InGa4P4As (Cm)

The starting structure is that of GaP (F-43m), with 1/5 of the P replaced by As and 1/5 of the Ga replaced by In in one ordered arrangement.

We optimised the atoms and lattice with plane-wave HSE06 in our DFT code, keeping the symmetry. We then ran r2SCAN+SOC (our DFT code) on the result. For comparison we relaxed it with r2SCAN (our DFT code).

Computing times, on virtual CPUs of a shared AMD EPYC server
Method | k-points | One run
HSE06 (our DFT code) | 6×6×6 | 98 s on 6 CPUs
HSE06 (VASP) | 4×4×4 | not given
r2SCAN (our DFT code) | 7×7×7 | 1.9 min on 2 CPUs
SCAN+rVV10 (VASP) | 7×7×7 | not given
r2SCAN+SOC (our DFT code) | 7×7×7 | 3.1 min on 4 CPUs
HISS+SOC (our DFT code) | 4×4×4 | 3.9 min on 8 CPUs
One run is the wall time to compute the 10-atom cell from scratch, at fixed geometry with those k-points, plus any analysis of its bands, orbitals and charges, which differs between methods. Semilocal runs correct the energies, forces and stresses of HSE06 (our DFT code) and HSE06 (VASP) for a coarse k-mesh, and a single run's time leaves them out.

The formation energy's elemental references include orthorhombic P. A review of the runs doubts the band gap from LDA (GPAW), as the result may owe much to the strain of another method's geometry.

The crystal is monoclinic (Cm). Its primitive cell in POSCAR format:
InGa4P4As
1.0
0 -3.9499 0
-6.5449 1.9749 -0.0041
-1.7902 1.9749 -8.4589
P Ga As In
4 4 1 1
Direct
0.3965 0.9442 0.8487
0.5993 0.5486 0.65
0.8055 0.1431 0.4678
0.1878 0.3459 0.0298
0.9954 0.0012 0.9895
0.1975 0.6021 0.7928
0.4034 0.1989 0.6079
0.6081 0.8049 0.4113
0.0111 0.7696 0.2526
0.7955 0.3915 0.1996

At 0 K, PBEsol in our DFT code finds no imaginary vibration at the zone centre.

Property | Method and value
Band gap (eV) | HSE06 gives 2.03, r2SCAN gives 1.67, r2SCAN+SOC gives 1.60
Formation energy (eV/atom) | HSE06 gives −0.460, r2SCAN gives −0.471
Volume per atom (Å³) | HSE06 gives 21.86, r2SCAN gives 21.75
Harmonic-mean hole mass (m_e) | r2SCAN gives 0.21

In HSE06 the gap is direct; the valence edge is mainly P p and As p; the conduction edge is mainly Ga s and P s. LDA in the program GPAW disagrees on the band gap, giving 0.97 eV. Local-orbital PBEsol in the program CP2K disagrees on the band gap, giving 1.00 eV.